Relaxed structures: Sc4Hf3TaN8

In Sc4Hf3TaN8, one N atom in 16 (next to 3 Hf and 3 Sc) was replaced by O, P or S. All runs used one cell of 32 atoms, in which the atoms and the lattice relaxed.

O substituting for N (next to 3 Hf and 3 Sc) in Sc4Hf3TaN8 (R-3m), 1 in 16, relaxed in r2SCAN:
{"group": "R3m", "cell": {"a": 6.335, "c": 31.159}, "sites": [["Hf", "9b", 0.0064, 0.5032, 0.2507], ["Hf", "9b", 0.1667, 0.3334, 0.0833], ["N", "3a", 0, 0, 0.1246], ["N", "3a", 0, 0, 0.3757], ["N", "3a", 0, 0, 0.6244], ["N", "9b", 0.0023, 0.5011, 0.8757], ["N", "9b", 0.003, 0.5015, 0.3759], ["N", "9b", 0.1671, 0.3343, 0.9573], ["N", "9b", 0.1686, 0.3373, 0.4577], ["O", "3a", 0, 0, 0.8753], ["Sc", "3a", 0, 0, 0.5], ["Sc", "3a", 0, 0, 0], ["Sc", "9b", 0.0005, 0.5003, 0], ["Sc", "9b", 0.1695, 0.339, 0.8327], ["Ta", "3a", 0, 0, 0.2497], ["Ta", "3a", 0, 0, 0.7502]]}

O substituting for N (next to 3 Hf and 3 Sc) in Sc4Hf3TaN8 (R-3m), 1 in 16, relaxed in PBEsol:
{"group": "R3m", "cell": {"a": 6.297, "c": 30.961}, "sites": [["Hf", "9b", 0.0001, 0.5, 0.25], ["Hf", "9b", 0.1696, 0.3392, 0.0827], ["N", "3a", 0, 0, 0.3754], ["N", "3a", 0, 0, 0.6245], ["N", "3a", 0, 0, 0.8752], ["N", "9b", 0.002, 0.501, 0.3759], ["N", "9b", 0.0046, 0.5023, 0.8755], ["N", "9b", 0.1682, 0.3364, 0.4577], ["N", "9b", 0.1685, 0.337, 0.9576], ["O", "3a", 0, 0, 0.1249], ["Sc", "3a", 0, 0, 0], ["Sc", "3a", 0, 0, 0.5], ["Sc", "9b", 0.0054, 0.5027, 0.5006], ["Sc", "9b", 0.1669, 0.3338, 0.3333], ["Ta", "3a", 0, 0, 0.2498], ["Ta", "3a", 0, 0, 0.7502]]}

O substituting for N (next to 3 Hf and 3 Sc) in Sc4Hf3TaN8 (R-3m), 1 in 16, relaxed in HSE06:
{"group": "R3m", "cell": {"a": 6.318, "c": 31.117}, "sites": [["Hf", "9b", 0, 0.5, 0.25], ["Hf", "9b", 0.1698, 0.3396, 0.0826], ["N", "3a", 0, 0, 0.3753], ["N", "3a", 0, 0, 0.6245], ["N", "3a", 0, 0, 0.8752], ["N", "9b", 0.0009, 0.5004, 0.3757], ["N", "9b", 0.004, 0.502, 0.8753], ["N", "9b", 0.1677, 0.3354, 0.458], ["N", "9b", 0.1682, 0.3363, 0.9577], ["O", "3a", 0, 0, 0.125], ["Sc", "3a", 0, 0, 0.5], ["Sc", "3a", 0, 0, 0], ["Sc", "9b", 0.0058, 0.5029, 0.5006], ["Sc", "9b", 0.1669, 0.3338, 0.3334], ["Ta", "3a", 0, 0, 0.2498], ["Ta", "3a", 0, 0, 0.7503]]}

P substituting for N (next to 3 Hf and 3 Sc) in Sc4Hf3TaN8 (R-3m), 1 in 16, relaxed in r2SCAN:
{"group": "R3m", "cell": {"a": 6.409, "c": 31.541}, "sites": [["Hf", "9b", 0.0019, 0.5009, 0.2508], ["Hf", "9b", 0.1731, 0.3463, 0.0806], ["N", "3a", 0, 0, 0.3728], ["N", "3a", 0, 0, 0.6242], ["N", "3a", 0, 0, 0.8784], ["N", "9b", 0.0063, 0.5032, 0.375], ["N", "9b", 0.1668, 0.3336, 0.2107], ["N", "9b", 0.1684, 0.3367, 0.9573], ["N", "9b", 0.1695, 0.339, 0.4565], ["P", "3a", 0, 0, 0.1268], ["Sc", "3a", 0, 0, 0.4996], ["Sc", "3a", 0, 0, 0.9997], ["Sc", "9b", 0.0187, 0.5094, 0.5029], ["Sc", "9b", 0.1673, 0.3346, 0.3326], ["Ta", "3a", 0, 0, 0.2505], ["Ta", "3a", 0, 0, 0.7496]]}

P substituting for N (next to 3 Hf and 3 Sc) in Sc4Hf3TaN8 (R-3m), 1 in 16, relaxed in PBEsol:
{"group": "R3m", "cell": {"a": 6.368, "c": 31.335}, "sites": [["Hf", "9b", 0.0131, 0.5066, 0.2529], ["Hf", "9b", 0.1676, 0.3352, 0.0825], ["N", "3a", 0, 0, 0.1217], ["N", "3a", 0, 0, 0.3756], ["N", "3a", 0, 0, 0.6274], ["N", "9b", 0.0041, 0.5021, 0.3759], ["N", "9b", 0.0059, 0.5029, 0.8766], ["N", "9b", 0.1671, 0.3342, 0.4562], ["N", "9b", 0.1699, 0.3398, 0.9585], ["P", "3a", 0, 0, 0.873], ["Sc", "3a", 0, 0, 0.0003], ["Sc", "3a", 0, 0, 0.5004], ["Sc", "9b", 0.0014, 0.5007, 0.0008], ["Sc", "9b", 0.1763, 0.3526, 0.8304], ["Ta", "3a", 0, 0, 0.2504], ["Ta", "3a", 0, 0, 0.7496]]}

P substituting for N (next to 3 Hf and 3 Sc) in Sc4Hf3TaN8 (R-3m), 1 in 16, relaxed in HSE06:
{"group": "R3m", "cell": {"a": 6.393, "c": 31.485}, "sites": [["Hf", "9b", 0.0132, 0.5066, 0.2528], ["Hf", "9b", 0.1676, 0.3352, 0.0825], ["N", "3a", 0, 0, 0.1219], ["N", "3a", 0, 0, 0.3756], ["N", "3a", 0, 0, 0.6275], ["N", "9b", 0.0005, 0.5002, 0.123], ["N", "9b", 0.0032, 0.5016, 0.3758], ["N", "9b", 0.006, 0.503, 0.8765], ["N", "9b", 0.1699, 0.3397, 0.9586], ["P", "3a", 0, 0, 0.8731], ["Sc", "3a", 0, 0, 0.0003], ["Sc", "3a", 0, 0, 0.5004], ["Sc", "9b", 0.0011, 0.5005, 0.0008], ["Sc", "9b", 0.1759, 0.3518, 0.8304], ["Ta", "3a", 0, 0, 0.2505], ["Ta", "3a", 0, 0, 0.7495]]}

S substituting for N (next to 3 Hf and 3 Sc) in Sc4Hf3TaN8 (R-3m), 1 in 16, relaxed in r2SCAN:
{"group": "R3m", "cell": {"a": 6.397, "c": 31.499}, "sites": [["Hf", "9b", 0.0016, 0.5008, 0.2507], ["Hf", "9b", 0.1749, 0.3498, 0.0804], ["N", "3a", 0, 0, 0.3726], ["N", "3a", 0, 0, 0.6242], ["N", "3a", 0, 0, 0.8781], ["N", "9b", 0.0011, 0.5006, 0.8769], ["N", "9b", 0.0047, 0.5024, 0.3752], ["N", "9b", 0.1683, 0.3365, 0.9573], ["N", "9b", 0.1692, 0.3384, 0.4569], ["S", "3a", 0, 0, 0.1265], ["Sc", "3a", 0, 0, 0.4996], ["Sc", "3a", 0, 0, 0.9998], ["Sc", "9b", 0.0198, 0.5099, 0.5031], ["Sc", "9b", 0.1672, 0.3345, 0.3326], ["Ta", "3a", 0, 0, 0.2503], ["Ta", "3a", 0, 0, 0.7496]]}

S substituting for N (next to 3 Hf and 3 Sc) in Sc4Hf3TaN8 (R-3m), 1 in 16, relaxed in PBEsol:
{"group": "R3m", "cell": {"a": 6.357, "c": 31.291}, "sites": [["Hf", "9b", 0.0016, 0.5008, 0.2507], ["Hf", "9b", 0.1746, 0.3491, 0.0803], ["N", "3a", 0, 0, 0.3725], ["N", "3a", 0, 0, 0.6244], ["N", "3a", 0, 0, 0.878], ["N", "9b", 0.0021, 0.501, 0.8767], ["N", "9b", 0.0052, 0.5026, 0.3751], ["N", "9b", 0.1686, 0.3373, 0.9574], ["N", "9b", 0.1693, 0.3385, 0.457], ["S", "3a", 0, 0, 0.1268], ["Sc", "3a", 0, 0, 0.4997], ["Sc", "3a", 0, 0, 0.9997], ["Sc", "9b", 0.02, 0.51, 0.5031], ["Sc", "9b", 0.1673, 0.3346, 0.3326], ["Ta", "3a", 0, 0, 0.2503], ["Ta", "3a", 0, 0, 0.7497]]}

S substituting for N (next to 3 Hf and 3 Sc) in Sc4Hf3TaN8 (R-3m), 1 in 16, relaxed in HSE06:
{"group": "R3m", "cell": {"a": 6.38, "c": 31.448}, "sites": [["Hf", "9b", 0.0015, 0.5007, 0.2507], ["Hf", "9b", 0.1749, 0.3497, 0.0804], ["N", "3a", 0, 0, 0.3724], ["N", "3a", 0, 0, 0.6244], ["N", "3a", 0, 0, 0.8777], ["N", "9b", 0.001, 0.5005, 0.8765], ["N", "9b", 0.0049, 0.5024, 0.375], ["N", "9b", 0.1682, 0.3364, 0.9576], ["N", "9b", 0.1693, 0.3387, 0.4572], ["S", "3a", 0, 0, 0.1267], ["Sc", "3a", 0, 0, 0.4997], ["Sc", "3a", 0, 0, 0.9998], ["Sc", "9b", 0.0195, 0.5097, 0.5031], ["Sc", "9b", 0.1672, 0.3343, 0.3327], ["Ta", "3a", 0, 0, 0.2503], ["Ta", "3a", 0, 0, 0.7496]]}
